Crystal record: In3Ga3N2P2As2 (P1)

This crystal was built from Ga3NPAs (Cm; itself made from GaAs by substitution) by replacing 50% of the Ga by In in an ordered pattern.

Structure relaxed by r2SCAN in our DFT code. Relaxed separately: the hybrid HSE06 (our DFT code) and PBEsol (our DFT code).

Computing times, on virtual CPUs of a shared AMD EPYC server
Method | k-points | One run
r2SCAN (our DFT code) | 6×7×6 | 3.1 min on 2 CPUs
PBEsol (our DFT code) | 6×7×6 | 3.3 min on 1 CPU
r2SCAN+SOC (our DFT code) | 6×7×6 | 3.5 min on 6 CPUs
HSE06 (our DFT code) | 6×7×6 | 2.1 min on 12 CPUs
One run is the wall time to compute the 12-atom cell from scratch, at fixed geometry with those k-points, plus any analysis of its bands, orbitals and charges, which differs between methods.

The formation energy's elemental references include orthorhombic P. The hardness isn't simulated, but is estimated as 0.151 times the shear modulus, by Teter's empirical rule. In tests on known covalent crystals, that was typically within 20% of the measured hardness, and at times 50% off. It leaves out the hardening of real samples by alloying, dopants and other defects. HSE06 tends to make a metal's bands too wide and its moments too large, so a GGA is often nearer to measurement.

The crystal is triclinic (P1). Its primitive cell in fractional coordinates:
a, b, c = 6.566, 6.576, 6.715 Å; α, β, γ = 119.03°, 98.94°, 70.81°
N 0.1373 0.3087 0.3363
N 0.6341 0.8049 0.356
P 0.6087 0.4541 0.6427
P 0.1363 0.9312 0.6431
In 0.0207 0.0425 0.0348
In 0.5214 0.5387 0.0421
In 0.0119 0.3228 0.6233
Ga 0.513 0.8156 0.6109
Ga 0.9752 0.6491 0.3509
Ga 0.472 0.1516 0.3405
As 0.1101 0.6278 0.0246
As 0.6093 0.103 0.9948

Property | r2SCAN | HSE06 | PBEsol
Formation energy (eV/atom) | −0.217 | −0.156 | −0.111
Volume per atom (Å³) | 19.95 | 19.93 | 19.75
Bulk modulus (GPa) | n/a | n/a | 83
Vickers hardness estimate (GPa) | n/a | n/a | 6.1

It has no band gap in r2SCAN. It has none in HSE06 either. BEEF-vdW in the program VASP has no result, as its relaxation didn't settle in 14 steps.

At 0 K, r2SCAN finds no imaginary vibration at the zone centre. Its r2SCAN energy of mixing from Ga3NPAs and In3NPAs in the Cm structure is +64 meV/atom.